HfCuAl (P-6m2)

HfCuAl was derived from HfCuSn (P-6m2) by replacing Sn by Al.

r2SCAN: meta-GGA DFT (our DFT code), gave the structure
HSE06: hybrid DFT (our DFT code), relaxed for itself

Computing times, on virtual CPUs of a shared AMD EPYC server
Method | k-points | One run
r2SCAN (our DFT code) | 10×10×6 | 48 s on 1 CPU
r2SCAN+rVV10+SOC (our DFT code) | 10×10×6 | 92 s on 1 CPU
HSE06 (our DFT code) | 8×8×5 | 46 s on 4 CPUs
One run is the wall time to compute the 6-atom cell from scratch, at fixed geometry with those k-points, plus any analysis of its bands, orbitals and charges, which differs between methods.

The plasma energy is the unscreened one, from the bands' slopes on the Fermi surface, which was sampled on a fine grid of its own, and not on the k-mesh. It is not the plasmon's energy, which is shifted by transitions between bands. Among metals that have been measured, Drude fits to optical data mostly come within 10% of such values for simple and noble metals. They are up to about 40% lower for transition metals and their compounds, and lower still for strongly correlated ones. The mean over directions is a root mean square. Spin-orbit coupling can matter with Hf: in tests on metals with 5d elements, it lowered the plasma energy by 5% typically and 17% at most. The product ρλ of resistivity and mean free path follows from the Fermi surface alone, which was sampled on a fine grid of its own, and not on the k-mesh. It assumes one mean free path λ for all electrons, and gives neither ρ nor λ by itself. The smaller it is, the less resistivity a thin film's or wire's surfaces add. As a guide to real films it is rough: among metals that have been measured, fits to resistivity against thickness match it for some, and are larger for most, at times tenfold. The mean over directions is a harmonic one. Spin-orbit coupling can matter with Hf: in tests on W and Pt, it raised ρλ by 10 to 25%. HSE06 tends to make a metal's bands too wide and its moments too large, so a GGA is often nearer to measurement.

The crystal is hexagonal (P-6m2). Its primitive cell in extended XYZ format, in Å:
6
Lattice="4.2449 0 0 -2.1224 3.6762 0 0 0 6.2582" pbc="T T T"
Cu 0 2.451 1.561
Cu 0 2.451 4.697
Al 2.122 1.225 1.566
Al 2.122 1.225 4.692
Hf 0 0 0
Hf 0 0 3.129

Formation energy (eV/atom): r2SCAN gives −0.384, HSE06 gives −0.365
Volume per atom (Å³): r2SCAN gives 16.28, HSE06 gives 16.56
Drude plasma energy (mean over directions), in eV: r2SCAN gives 4.54
Resistivity times mean free path, ρλ (mean over directions), in 10⁻¹⁶ Ω m²: r2SCAN gives 12.8

It has no band gap in r2SCAN. It has none in HSE06 either.

At 0 K, PBEsol in our DFT code finds an imaginary vibration in a supercell of 192 atoms, which may only come from too few k-points, though PBEsol in the program VASP finds no imaginary vibration at the zone centre.